Relaxed structures: Fe4Co5Ni7

In Fe4Co5Ni7, one Fe atom in 8 (site 4 of 4) was replaced by Cr or Zn. All runs used one cell of 32 atoms, in which the atoms and the lattice relaxed.

Fe4Co5Ni7 (P2/m), spin-polarized, relaxed in r2SCAN:
{"group": "P2/m", "cell": {"a": 5.039, "b": 4.987, "c": 6.944, "beta": 90.42}, "sites": [["Co", "1d", 0.5, 0, 0], ["Co", "4o", 0.2511, 0.25, 0.7515], ["Fe", "1a", 0, 0, 0], ["Fe", "1c", 0, 0, 0.5], ["Fe", "1e", 0.5, 0.5, 0], ["Fe", "1h", 0.5, 0.5, 0.5], ["Ni", "1b", 0, 0.5, 0], ["Ni", "1f", 0, 0.5, 0.5], ["Ni", "1g", 0.5, 0, 0.5], ["Ni", "4o", 0.248, 0.2508, 0.2513]]}

Fe4Co5Ni7 (P2/m), spin-polarized, relaxed in PBEsol:
{"group": "P2/m", "cell": {"a": 4.944, "b": 4.924, "c": 6.957, "beta": 90.2}, "sites": [["Co", "1d", 0.5, 0, 0], ["Co", "4o", 0.2503, 0.2507, 0.7503], ["Fe", "1a", 0, 0, 0], ["Fe", "1c", 0, 0, 0.5], ["Fe", "1e", 0.5, 0.5, 0], ["Fe", "1h", 0.5, 0.5, 0.5], ["Ni", "1b", 0, 0.5, 0], ["Ni", "1f", 0, 0.5, 0.5], ["Ni", "1g", 0.5, 0, 0.5], ["Ni", "4o", 0.249, 0.25, 0.2506]]}

Cr substituting for Fe (site 4 of 4) in Fe4Co5Ni7 (P2/m), 1 in 8, spin-polarized, relaxed in r2SCAN:
{"group": "C2/m", "cell": {"a": 10.068, "b": 9.949, "c": 8.587, "beta": 125.44}, "sites": [["Co", "4e", 0.25, 0.25, 0], ["Co", "8j", 0.2466, 0.3731, 0.2458], ["Co", "8j", 0.25, 0.1237, 0.2483], ["Cr", "2c", 0, 0, 0.5], ["Fe", "2d", 0, 0.5, 0.5], ["Fe", "4f", 0.25, 0.25, 0.5], ["Fe", "4g", 0, 0.2499, 0], ["Fe", "4i", 0.2486, 0, 0.9974], ["Ni", "2a", 0, 0, 0], ["Ni", "2b", 0, 0.5, 0], ["Ni", "4h", 0, 0.2513, 0.5], ["Ni", "4i", 0.2486, 0.5, 0.4986], ["Ni", "8j", 0.0003, 0.3759, 0.2505], ["Ni", "8j", 0.0017, 0.1256, 0.2499]]}

Cr substituting for Fe (site 4 of 4) in Fe4Co5Ni7 (P2/m), 1 in 8, spin-polarized, relaxed in PBEsol (doubtful):
{"group": "C2/m", "cell": {"a": 9.871, "b": 9.849, "c": 8.518, "beta": 125.34}, "sites": [["Co", "4e", 0.25, 0.25, 0], ["Co", "8j", 0.2473, 0.1239, 0.7478], ["Co", "8j", 0.2497, 0.3751, 0.7498], ["Cr", "2c", 0, 0, 0.5], ["Fe", "2d", 0, 0.5, 0.5], ["Fe", "4f", 0.25, 0.25, 0.5], ["Fe", "4g", 0, 0.2498, 0], ["Fe", "4i", 0.2492, 0.5, 0.9986], ["Ni", "2a", 0, 0, 0], ["Ni", "2b", 0, 0.5, 0], ["Ni", "4h", 0, 0.2492, 0.5], ["Ni", "4i", 0.2481, 0, 0.4991], ["Ni", "8j", 0.0005, 0.1246, 0.2509], ["Ni", "8j", 0.0013, 0.3753, 0.2506]]}

Zn substituting for Fe (site 4 of 4) in Fe4Co5Ni7 (P2/m), 1 in 8, spin-polarized, relaxed in r2SCAN:
{"group": "C2/m", "cell": {"a": 10.02, "b": 9.905, "c": 8.612, "beta": 125.09}, "sites": [["Co", "4e", 0.25, 0.25, 0], ["Co", "8j", 0.2488, 0.3728, 0.2464], ["Co", "8j", 0.2498, 0.1242, 0.2493], ["Fe", "2d", 0, 0.5, 0.5], ["Fe", "4f", 0.25, 0.25, 0.5], ["Fe", "4g", 0, 0.2488, 0], ["Fe", "4i", 0.2497, 0, 0.0007], ["Ni", "2a", 0, 0, 0], ["Ni", "2b", 0, 0.5, 0], ["Ni", "4h", 0, 0.2513, 0.5], ["Ni", "4i", 0.2479, 0.5, 0.4976], ["Ni", "8j", 0.0008, 0.3754, 0.2509], ["Ni", "8j", 0.0022, 0.1252, 0.2502], ["Zn", "2c", 0, 0, 0.5]]}

Zn substituting for Fe (site 4 of 4) in Fe4Co5Ni7 (P2/m), 1 in 8, spin-polarized, relaxed in PBEsol:
{"group": "C2/m", "cell": {"a": 9.892, "b": 9.843, "c": 8.534, "beta": 125.15}, "sites": [["Co", "4e", 0.25, 0.25, 0], ["Co", "8j", 0.2471, 0.3733, 0.2467], ["Co", "8j", 0.2498, 0.1241, 0.2492], ["Fe", "2d", 0, 0.5, 0.5], ["Fe", "4f", 0.25, 0.25, 0.5], ["Fe", "4g", 0, 0.2496, 0], ["Fe", "4i", 0.2497, 0, 0.9996], ["Ni", "2a", 0, 0, 0], ["Ni", "2b", 0, 0.5, 0], ["Ni", "4h", 0, 0.2519, 0.5], ["Ni", "4i", 0.2472, 0.5, 0.4984], ["Ni", "8j", 0.0003, 0.3752, 0.7501], ["Ni", "8j", 0.0007, 0.1261, 0.2485], ["Zn", "2c", 0, 0, 0.5]]}
